Relaxed structures: ScBiAl2O6

In ScBiAl2O6, one Bi atom in 4 was replaced by Ge, Cd or Sn. All runs used one cell of 40 atoms, in which the atoms and the lattice relaxed.

Ge substituting for Bi in ScBiAl2O6 (R3), 1 in 4, spin-polarized, relaxed in r2SCAN (VASP):
{"group": "R3", "cell": {"a": 10.402, "c": 13.169}, "sites": [["Al", "3a", 0, 0, 0.2776], ["Al", "3a", 0, 0, 0.7777], ["Al", "9b", 0.0051, 0.5023, 0.7801], ["Al", "9b", 0.1687, 0.8313, 0.6133], ["Bi", "9b", 0.0028, 0.499, 0.0128], ["Ge", "3a", 0, 0, 0.984], ["O", "9b", 0.0306, 0.668, 0.2033], ["O", "9b", 0.0372, 0.1734, 0.2085], ["O", "9b", 0.0533, 0.3794, 0.7093], ["O", "9b", 0.0571, 0.8811, 0.7092], ["O", "9b", 0.1323, 0.6727, 0.7064], ["O", "9b", 0.1339, 0.4652, 0.2059], ["O", "9b", 0.1542, 0.0237, 0.8775], ["O", "9b", 0.1619, 0.1097, 0.375], ["Sc", "3a", 0, 0, 0.4964], ["Sc", "9b", 0.1694, 0.8304, 0.8294]]}

Ge substituting for Bi in ScBiAl2O6 (R3), 1 in 4, spin-polarized, relaxed in PBE (VASP):
{"group": "R3", "cell": {"a": 10.49, "c": 13.351}, "sites": [["Al", "3a", 0, 0, 0.2774], ["Al", "3a", 0, 0, 0.7783], ["Al", "9b", 0.0051, 0.5021, 0.7803], ["Al", "9b", 0.1687, 0.3375, 0.6128], ["Bi", "9b", 0.0025, 0.499, 0.0118], ["Ge", "3a", 0, 0, 0.9857], ["O", "9b", 0.0288, 0.6682, 0.2036], ["O", "9b", 0.0348, 0.173, 0.2085], ["O", "9b", 0.0529, 0.3786, 0.7098], ["O", "9b", 0.0561, 0.8797, 0.7097], ["O", "9b", 0.1339, 0.673, 0.7072], ["O", "9b", 0.1357, 0.4672, 0.2061], ["O", "9b", 0.1555, 0.0231, 0.8767], ["O", "9b", 0.1616, 0.1106, 0.3759], ["Sc", "3a", 0, 0, 0.495], ["Sc", "9b", 0.1689, 0.3381, 0.8281]]}

Cd substituting for Bi in ScBiAl2O6 (R3), 1 in 4, relaxed in r2SCAN (VASP):
{"group": "R3", "cell": {"a": 10.415, "c": 13.134}, "sites": [["Al", "3a", 0, 0, 0.2791], ["Al", "3a", 0, 0, 0.7845], ["Al", "9b", 0.004, 0.5041, 0.7808], ["Al", "9b", 0.1699, 0.8295, 0.6112], ["Bi", "9b", 0.1673, 0.3363, 0.3462], ["Cd", "3a", 0, 0, 0.0145], ["O", "9b", 0.0313, 0.6702, 0.2054], ["O", "9b", 0.0343, 0.172, 0.2078], ["O", "9b", 0.0516, 0.3806, 0.7068], ["O", "9b", 0.0543, 0.8804, 0.7053], ["O", "9b", 0.1276, 0.6752, 0.7087], ["O", "9b", 0.1369, 0.465, 0.206], ["O", "9b", 0.1599, 0.1146, 0.3763], ["O", "9b", 0.1672, 0.031, 0.8655], ["Sc", "3a", 0, 0, 0.5001], ["Sc", "9b", 0.1653, 0.3339, 0.8299]]}

Cd substituting for Bi in ScBiAl2O6 (R3), 1 in 4, relaxed in PBE (VASP):
{"group": "R3", "cell": {"a": 10.504, "c": 13.322}, "sites": [["Al", "3a", 0, 0, 0.2788], ["Al", "3a", 0, 0, 0.7849], ["Al", "9b", 0.004, 0.5043, 0.781], ["Al", "9b", 0.1699, 0.8292, 0.6107], ["Bi", "9b", 0.1672, 0.3364, 0.3452], ["Cd", "3a", 0, 0, 0.0135], ["O", "9b", 0.0294, 0.67, 0.2055], ["O", "9b", 0.0328, 0.1721, 0.2083], ["O", "9b", 0.0514, 0.3801, 0.7075], ["O", "9b", 0.0541, 0.8795, 0.7062], ["O", "9b", 0.1286, 0.6755, 0.7092], ["O", "9b", 0.1384, 0.4667, 0.2062], ["O", "9b", 0.1595, 0.1152, 0.3771], ["O", "9b", 0.1673, 0.0294, 0.8655], ["Sc", "3a", 0, 0, 0.4985], ["Sc", "9b", 0.1651, 0.3339, 0.8284]]}

Sn substituting for Bi in ScBiAl2O6 (R3), 1 in 4, spin-polarized, relaxed in r2SCAN (VASP):
{"group": "R3", "cell": {"a": 10.432, "c": 13.183}, "sites": [["Al", "3a", 0, 0, 0.2778], ["Al", "3a", 0, 0, 0.7793], ["Al", "9b", 0.0024, 0.501, 0.781], ["Al", "9b", 0.1673, 0.3348, 0.6119], ["Bi", "9b", 0.0017, 0.4991, 0.013], ["O", "9b", 0.0319, 0.6692, 0.2039], ["O", "9b", 0.0358, 0.1728, 0.2077], ["O", "9b", 0.0548, 0.3812, 0.7086], ["O", "9b", 0.0568, 0.8817, 0.7081], ["O", "9b", 0.1261, 0.6726, 0.7069], ["O", "9b", 0.1355, 0.4656, 0.2054], ["O", "9b", 0.1599, 0.0276, 0.8736], ["O", "9b", 0.1611, 0.1102, 0.375], ["Sc", "3a", 0, 0, 0.4961], ["Sc", "9b", 0.1672, 0.3355, 0.8294], ["Sn", "3a", 0, 0, 0.0013]]}

Sn substituting for Bi in ScBiAl2O6 (R3), 1 in 4, spin-polarized, relaxed in PBE (VASP):
{"group": "R3", "cell": {"a": 10.521, "c": 13.362}, "sites": [["Al", "3a", 0, 0, 0.2775], ["Al", "3a", 0, 0, 0.7796], ["Al", "9b", 0.0023, 0.5008, 0.7812], ["Al", "9b", 0.1672, 0.3348, 0.6114], ["Bi", "9b", 0.0015, 0.4991, 0.0122], ["O", "9b", 0.0302, 0.6693, 0.2043], ["O", "9b", 0.0336, 0.1723, 0.2076], ["O", "9b", 0.0543, 0.3804, 0.7091], ["O", "9b", 0.056, 0.8804, 0.7087], ["O", "9b", 0.1271, 0.6731, 0.7079], ["O", "9b", 0.1372, 0.4675, 0.2056], ["O", "9b", 0.1607, 0.111, 0.3758], ["O", "9b", 0.1609, 0.0267, 0.8729], ["Sc", "3a", 0, 0, 0.4946], ["Sc", "9b", 0.1668, 0.335, 0.8281], ["Sn", "3a", 0, 0, 0.0019]]}
